Relaxed structures: Ta2Nb2CN3

Biaxial strain was applied to Ta2Nb2CN3 in the (0001) plane. Positive strain is tensile. Indices refer to the conventional cell of the ordered crystal (P-6m2). The atoms and the rest of the lattice relaxed, so that the only stress is the imposed one.

Ta2Nb2CN3 (P-6m2), -0.8% biaxial strain in the (0001) plane, relaxed in PBE (GPAW):
{"group": "P-6m2", "cell": {"a": 3.071, "c": 10.743}, "sites": [["C", "1e", "2/3", "1/3", 0], ["N", "1d", "1/3", "2/3", 0.5], ["N", "2g", 0, 0, 0.2496], ["Nb", "2i", "2/3", "1/3", 0.3693], ["Ta", "2h", "1/3", "2/3", 0.131]]}

Ta2Nb2CN3 (P-6m2), +0.8% biaxial strain in the (0001) plane, relaxed in PBE (GPAW):
{"group": "P-6m2", "cell": {"a": 3.12, "c": 10.58}, "sites": [["C", "1e", "2/3", "1/3", 0], ["N", "1d", "1/3", "2/3", 0.5], ["N", "2g", 0, 0, 0.2496], ["Nb", "2i", "2/3", "1/3", 0.3683], ["Ta", "2h", "1/3", "2/3", 0.1324]]}

Ta2Nb2CN3 (P-6m2), +1.6% biaxial strain in the (0001) plane, relaxed in PBE (GPAW):
{"group": "P-6m2", "cell": {"a": 3.145, "c": 10.474}, "sites": [["C", "1e", "2/3", "1/3", 0], ["N", "1d", "1/3", "2/3", 0.5], ["N", "2g", 0, 0, 0.2497], ["Nb", "2i", "2/3", "1/3", 0.3671], ["Ta", "2h", "1/3", "2/3", 0.1338]]}

Ta2Nb2CN3 (P-6m2), +1.6% biaxial strain in the (0001) plane, other dimensions held, relaxed in PBE (GPAW):
{"group": "P-6m2", "cell": {"a": 3.145, "c": 10.66}, "sites": [["C", "1e", "2/3", "1/3", 0], ["N", "1d", "1/3", "2/3", 0.5], ["N", "2g", 0, 0, 0.2492], ["Nb", "2i", "2/3", "1/3", 0.3682], ["Ta", "2h", "1/3", "2/3", 0.1323]]}
